Relaxed structures: CrB4

A uniaxial stress strained CrB4 along [100]. Positive strain is tensile. The atoms and the rest of the lattice relaxed, so that the only stress is the imposed one.

CrB4 (Immm), relaxed in LDA (VASP):
{"group": "Immm", "cell": {"a": 2.813, "b": 4.69, "c": 5.439}, "sites": [["B", "8l", 0, 0.1957, 0.3425], ["Cr", "2a", 0, 0, 0]]}

CrB4 (Immm), -1.6% uniaxial strain along [100], relaxed in r2SCAN (our DFT code):
{"group": "Immm", "cell": {"a": 2.803, "b": 4.746, "c": 5.469}, "sites": [["B", "8l", 0, 0.195, 0.3427], ["Cr", "2a", 0, 0, 0]]}

CrB4 (Immm), -1.6% uniaxial strain along [100], relaxed in PBEsol (our DFT code):
{"group": "Immm", "cell": {"a": 2.784, "b": 4.725, "c": 5.471}, "sites": [["B", "8l", 0, 0.1947, 0.3429], ["Cr", "2a", 0, 0, 0]]}

CrB4 (Immm), -1.6% uniaxial strain along [100], relaxed in LDA (VASP):
{"group": "Immm", "cell": {"a": 2.768, "b": 4.706, "c": 5.448}, "sites": [["B", "8l", 0, 0.1945, 0.3431], ["Cr", "2a", 0, 0, 0]]}

CrB4 (Immm), -1.6% uniaxial strain along [100], relaxed in HSE06 (our DFT code):
{"group": "Immm", "cell": {"a": 2.778, "b": 4.713, "c": 5.46}, "sites": [["B", "8l", 0, 0.1953, 0.3438], ["Cr", "2a", 0, 0, 0]]}

CrB4 (Immm), -0.8% uniaxial strain along [100], relaxed in r2SCAN (our DFT code):
{"group": "Immm", "cell": {"a": 2.826, "b": 4.739, "c": 5.465}, "sites": [["B", "8l", 0, 0.1955, 0.3424], ["Cr", "2a", 0, 0, 0]]}

CrB4 (Immm), -0.8% uniaxial strain along [100], relaxed in PBEsol (our DFT code):
{"group": "Immm", "cell": {"a": 2.806, "b": 4.717, "c": 5.467}, "sites": [["B", "8l", 0, 0.1953, 0.3426], ["Cr", "2a", 0, 0, 0]]}

CrB4 (Immm), -0.8% uniaxial strain along [100], relaxed in LDA (VASP):
{"group": "Immm", "cell": {"a": 2.791, "b": 4.698, "c": 5.444}, "sites": [["B", "8l", 0, 0.1951, 0.3428], ["Cr", "2a", 0, 0, 0]]}

CrB4 (Immm), -0.8% uniaxial strain along [100], relaxed in HSE06 (our DFT code):
{"group": "Immm", "cell": {"a": 2.801, "b": 4.706, "c": 5.456}, "sites": [["B", "8l", 0, 0.1958, 0.3435], ["Cr", "2a", 0, 0, 0]]}

CrB4 (Immm), +0.8% uniaxial strain along [100], relaxed in r2SCAN (our DFT code):
{"group": "Immm", "cell": {"a": 2.872, "b": 4.725, "c": 5.456}, "sites": [["B", "8l", 0, 0.1965, 0.3419], ["Cr", "2a", 0, 0, 0]]}

CrB4 (Immm), +0.8% uniaxial strain along [100], relaxed in PBEsol (our DFT code):
{"group": "Immm", "cell": {"a": 2.852, "b": 4.701, "c": 5.459}, "sites": [["B", "8l", 0, 0.1964, 0.342], ["Cr", "2a", 0, 0, 0]]}

CrB4 (Immm), +0.8% uniaxial strain along [100], relaxed in LDA (VASP):
{"group": "Immm", "cell": {"a": 2.836, "b": 4.682, "c": 5.435}, "sites": [["B", "8l", 0, 0.1962, 0.3423], ["Cr", "2a", 0, 0, 0]]}

CrB4 (Immm), +0.8% uniaxial strain along [100], relaxed in HSE06 (our DFT code):
{"group": "Immm", "cell": {"a": 2.846, "b": 4.692, "c": 5.448}, "sites": [["B", "8l", 0, 0.1968, 0.343], ["Cr", "2a", 0, 0, 0]]}

CrB4 (Immm), +1.6% uniaxial strain along [100], relaxed in r2SCAN (our DFT code):
{"group": "Immm", "cell": {"a": 2.894, "b": 4.718, "c": 5.452}, "sites": [["B", "8l", 0, 0.1971, 0.3416], ["Cr", "2a", 0, 0, 0]]}

CrB4 (Immm), +1.6% uniaxial strain along [100], relaxed in PBEsol (our DFT code):
{"group": "Immm", "cell": {"a": 2.874, "b": 4.693, "c": 5.454}, "sites": [["B", "8l", 0, 0.1971, 0.3417], ["Cr", "2a", 0, 0, 0]]}

CrB4 (Immm), +1.6% uniaxial strain along [100], relaxed in LDA (VASP):
{"group": "Immm", "cell": {"a": 2.858, "b": 4.673, "c": 5.431}, "sites": [["B", "8l", 0, 0.1968, 0.342], ["Cr", "2a", 0, 0, 0]]}

CrB4 (Immm), +1.6% uniaxial strain along [100], relaxed in HSE06 (our DFT code):
{"group": "Immm", "cell": {"a": 2.869, "b": 4.685, "c": 5.444}, "sites": [["B", "8l", 0, 0.1973, 0.3427], ["Cr", "2a", 0, 0, 0]]}

CrB4 (Immm), +1.6% uniaxial strain along [100], other dimensions held, relaxed in r2SCAN (our DFT code):
{"group": "Immm", "cell": {"a": 2.894, "b": 4.732, "c": 5.46}, "sites": [["B", "8l", 0, 0.197, 0.3416], ["Cr", "2a", 0, 0, 0]]}

CrB4 (Immm), +1.6% uniaxial strain along [100], other dimensions held, relaxed in PBEsol (our DFT code):
{"group": "Immm", "cell": {"a": 2.874, "b": 4.709, "c": 5.463}, "sites": [["B", "8l", 0, 0.1969, 0.3418], ["Cr", "2a", 0, 0, 0]]}

CrB4 (Immm), +1.6% uniaxial strain along [100], other dimensions held, relaxed in LDA (VASP):
{"group": "Immm", "cell": {"a": 2.858, "b": 4.69, "c": 5.439}, "sites": [["B", "8l", 0, 0.1967, 0.342], ["Cr", "2a", 0, 0, 0]]}

CrB4 (Immm), +1.6% uniaxial strain along [100], other dimensions held, relaxed in HSE06 (our DFT code):
{"group": "Immm", "cell": {"a": 2.869, "b": 4.7, "c": 5.452}, "sites": [["B", "8l", 0, 0.1972, 0.3428], ["Cr", "2a", 0, 0, 0]]}
